Trigonal Rb2AuCl from first principles

The starting structure is a calculated one from the Alexandria database (agm003616337).

How was it computed?
The geometry is from HSE06 (VASP, 520 eV cutoff) under symmetry constraints. Single-point runs followed with RPA@r2SCAN (VASP). Values from r2SCAN (VASP) follow a separate relaxation.

Computing times, on virtual CPUs of a shared Intel Xeon server
Method | k-points | One run
HSE06 (VASP) | 4×4×4 | 4.8 min on 6 CPUs
r2SCAN (VASP) | 7×7×7 | 3.9 min on 2 CPUs
r2SCAN+D4 (VASP) | 7×7×7 | 9.9 min on 1 CPU
DD-RSH-CAM (VASP) | 4×4×4 | 4.5 min on 4 CPUs
RPA@r2SCAN (VASP) | n/a | 79 min on 16 CPUs
HSE06+BSE (VASP) | 6×6×6 | 14 min on 16 CPUs
One run is the wall time to compute the 4-atom cell from scratch, at fixed geometry with those k-points, plus any analysis of its bands, orbitals and charges, which differs between methods. One run of DD-RSH-CAM (VASP) leaves out the run for its permittivity. Semilocal runs correct the energies, forces and stresses of HSE06 (VASP) for a coarse k-mesh, and a single run's time leaves them out. The time of a method with +BSE in its name includes its semilocal bands and screening, but not the run whose gap it borrows. The RPA's time for a cell covers about twenty starts of its program, on the primitive cell and several k-meshes, which count as one run.

The RPA's numerical error is about 5 meV per atom in a crystal with a clear gap and 15 in one without, or at times three times that, so it doesn't resolve smaller differences. The HSE06 k-mesh is coarse, which can put its gap about 0.05 eV off.

What does the calculation predict?
Property | Method and value
Band gap (eV) | HSE06 gives 3.16, r2SCAN gives 3.07
Formation energy (eV/atom) | HSE06 gives −1.119, r2SCAN gives −1.232, RPA@r2SCAN gives −1.259
Volume per atom (Å³) | HSE06 gives 40.89, r2SCAN gives 39.03
Harmonic-mean electron mass (m_e) | r2SCAN gives 0.450

In HSE06 the gap is indirect; the conduction edge is mainly Au p and Rb s. Local-orbital LDA in the program SIESTA disagrees on the volume per atom, giving 35.06 Å³. The hybrid DD-RSH-CAM in the program VASP disagrees on the band gap, giving 4.17 eV. Excitons were added by the Bethe-Salpeter equation (HSE06+BSE, in VASP), on r2SCAN bands moved rigidly to the gap of HSE06. In tests, such excitons' binding energies lay 10 to 90% above those of published calculations. The ions are held still. In a polar crystal their screening weakens the real binding, at times severalfold if it is well under 1 eV. HSE06's gap is often 1 to 3 eV too narrow in a wide-gap crystal, and about 1 eV in a thin film, which puts the excitons too low by as much, and an index up to 15% too high. In HSE06+BSE, the lowest direct exciton's binding energy is 1.31 eV and the lowest bright exciton's energy is 2.20 eV. The binding energy counts from the smallest direct gap, and that exciton is bright.

What is known of its stability?
At 0 K, PBEsol in the program VASP finds no imaginary vibration at the zone centre.

Where are the atoms?
The crystal is trigonal (R-3m). Its primitive cell in JSON:
{"lattice_angstrom": [[2.418, 4.1881, 0.0], [-2.418, 4.1881, 0.0], [0.0, -2.792, 8.0765]], "species": ["Cl", "Rb", "Rb", "Au"], "fractional": [[0.5, 0.5, 0.5], [0.2439, 0.2439, 0.7318], [0.7561, 0.7561, 0.2682], [0.0, 0.0, 0.0]]}